Monoclinic NaLiAs2Se4 from first principles

NaLiAs2Se4 was modelled from LiAsSe2 (Cc) by making a 1 + 1 superlattice of Li and Na (001) planes.

PBEsol: plane-wave DFT (VASP), gave the structure
HSE06@PBE: hybrid DFT (GPAW), at the PBEsol geometry
PET-OMAD-S: machine-learned potential, relaxed for itself
MS2: meta-GGA DFT (GPAW), at the PBEsol geometry

Computing times, on virtual CPUs of a shared Intel Xeon server
Method | k-points | One run
PBEsol (VASP) | 7×7×3 | not given
MS2 (GPAW) | 7×7×3 | 2.1 min on 2 CPUs
HSE06@PBE (GPAW) | 4×4×2 | 90 s on 2 CPUs
PET-OMAD-S | n/a | under 1 s on 1 CPU
One run is the wall time to compute the 8-atom cell from scratch, at fixed geometry with those k-points, plus any analysis of its bands, orbitals and charges, which differs between methods.

A machine-learned potential finds that this structure, once disturbed, distorts and gains at least 11 meV per atom.

Property | Method and value
Band gap (eV) | PBEsol gives 0.54, HSE06@PBE gives 0.90, MS2 gives 0.65
Formation energy (eV/atom) | PBEsol gives −0.520, PET-OMAD-S gives −0.514
Volume per atom (Å³) | PBEsol gives 22.41, PET-OMAD-S gives 22.42
Harmonic-mean hole mass (m_e) | PBEsol gives 0.44

In PBEsol the gap is nearly direct in this ordered cell; the valence edge is mainly Se p; the conduction edge is mainly As p and Se p.

At 0 K, PBEsol finds it unstable, with imaginary vibration at the zone centre (down to 39i cm⁻¹).

The crystal is monoclinic (Cm). Its primitive cell in POSCAR format:
NaLiAs2Se4
1.0
3.916 -0.0155 -0.0149
-0.0601 3.9155 0.0149
-0.5059 0.5002 11.6977
Na Li As Se
1 1 2 4
Direct
0.7464 0.7536 0.0032
0.7525 0.7475 0.5024
0.2031 0.2969 0.2965
0.1931 0.3069 0.7749
0.7576 0.7424 0.2587
0.7521 0.7479 0.7318
0.2594 0.2406 0.4954
0.2423 0.2577 0.9742

Na has 6 Se at 2.76 to 3.18 Å; Li has 6 Se at 2.69 to 2.86 Å; As has 5 Se at 2.33 to 3.20 Å.